Relaxed structures: AlGa3Sb4

A uniaxial stress strained AlGa3Sb4 along [111]. Positive strain is tensile. The atoms and the rest of the lattice relaxed, so that the only stress is the imposed one.

AlGa3Sb4 (P-43m), -2.4% uniaxial strain along [111], relaxed in PBE (VASP):
{"group": "R3m", "cell": {"a": 8.841, "c": 10.513}, "sites": [["Al", "3a", 0, 0, 0.9981], ["Ga", "9b", 0.0002, 0.5001, 0.9986], ["Sb", "3a", 0, 0, 0.2514], ["Sb", "9b", 0.0005, 0.5002, 0.2515]]}

AlGa3Sb4 (P-43m), -1.2% uniaxial strain along [111], relaxed in PBE (VASP):
{"group": "R3m", "cell": {"a": 8.818, "c": 10.642}, "sites": [["Al", "3a", 0, 0, 0.9991], ["Ga", "9b", 0.0001, 0.5, 0.9993], ["Sb", "3a", 0, 0, 0.2508], ["Sb", "9b", 0.0004, 0.5002, 0.2507]]}

AlGa3Sb4 (P-43m), +1.2% uniaxial strain along [111], relaxed in PBE (VASP):
{"group": "R3m", "cell": {"a": 8.779, "c": 10.9}, "sites": [["Al", "3a", 0, 0, 0.0008], ["Ga", "9b", 0.1667, 0.3334, 0.3339], ["Sb", "3a", 0, 0, 0.2497], ["Sb", "9b", 0.0001, 0.5001, 0.2492]]}

AlGa3Sb4 (P-43m), +2.4% uniaxial strain along [111], relaxed in PBE (VASP):
{"group": "R3m", "cell": {"a": 8.762, "c": 11.03}, "sites": [["Al", "3a", 0, 0, 0.0015], ["Ga", "9b", 0.1668, 0.3335, 0.3344], ["Sb", "3a", 0, 0, 0.2492], ["Sb", "9b", 0.1667, 0.3333, 0.582]]}

AlGa3Sb4 (P-43m), +2.4% uniaxial strain along [111], other dimensions held, relaxed in PBE (VASP):
{"group": "R3m", "cell": {"a": 8.795, "c": 11.03}, "sites": [["Al", "3a", 0, 0, 0.0013], ["Ga", "9b", 0.1668, 0.3335, 0.3342], ["Sb", "3a", 0, 0, 0.2493], ["Sb", "9b", 0.1667, 0.3333, 0.5822]]}
